Relaxed structures: NiCuIn

Films of NiCuIn with (11-20) faces were cut to different thicknesses. Each has the bulk's composition, and bare surfaces. The in-plane lattice was held at the bulk's, and all atoms relaxed.

NiCuIn (P3m1), relaxed in PBE (VASP):
{"group": "P3m1", "cell": {"a": 4.226, "c": 2.868}, "sites": [["Cu", "1a", 0, 0, 0.7653], ["In", "1c", "2/3", "1/3", 0.339], ["Ni", "1b", "1/3", "2/3", 0.8957]]}

The (11-20) surface of NiCuIn (P3m1), 4.2 Å film, relaxed in PBE (VASP):
6
Lattice="2.8683 0 0 0 7.3204 0 0 0 15.1124" pbc="T T F"
In 1.437 1.732 6.039
Cu 1.432 5.582 6.468
Ni 2.868 3.667 7.449
Ni 2.868 0.007 7.664
Cu 1.432 1.921 8.645
In 1.437 5.392 9.074

The (11-20) surface of NiCuIn (P3m1), 6.3 Å film, relaxed in PBE (VASP):
9
Lattice="2.8683 0 0 0 7.3204 0 0 0 17.2247" pbc="T T F"
In 2.072 1.373 6.225
Ni 0.638 3.64 6.607
Cu 0.636 6.263 6.805
Ni 2.071 0.005 8.612
Cu 0.637 2.105 8.612
In 2.072 4.619 8.612
Cu 0.636 6.263 10.42
Ni 0.638 3.64 10.617
In 2.072 1.373 11

The (11-20) surface of NiCuIn (P3m1), 8.4 Å film, relaxed in PBE (VASP):
12
Lattice="2.8683 0 0 0 7.3204 0 0 0 19.3371" pbc="T T F"
In 2.151 1.414 6.318
Ni 0.717 3.606 6.486
Cu 0.717 6.375 6.736
In 2.151 4.671 8.361
Ni 2.151 0.01 8.618
Cu 0.717 2.226 8.899
Cu 0.717 5.886 10.438
Ni 2.151 3.67 10.719
In 2.151 1.011 10.977
Cu 0.717 2.715 12.601
Ni 0.717 7.266 12.851
In 2.151 5.074 13.019

The (11-20) surface of NiCuIn (P3m1), 10.6 Å film, relaxed in PBE (VASP):
15
Lattice="2.8683 0 0 0 7.3204 0 0 0 21.4494" pbc="T T F"
Cu 0.57 6.182 6.381
In 2.008 1.342 6.645
Ni 0.575 3.62 6.652
In 2.008 4.984 8.414
Ni 0.575 7.313 8.629
Cu 0.574 2.53 8.925
In 2.009 0.896 10.725
Ni 2.008 3.629 10.725
Cu 0.574 5.758 10.725
Cu 0.574 2.53 12.524
Ni 0.575 7.313 12.82
In 2.008 4.984 13.036
In 2.008 1.342 14.804
Ni 0.575 3.62 14.797
Cu 0.57 6.182 15.068
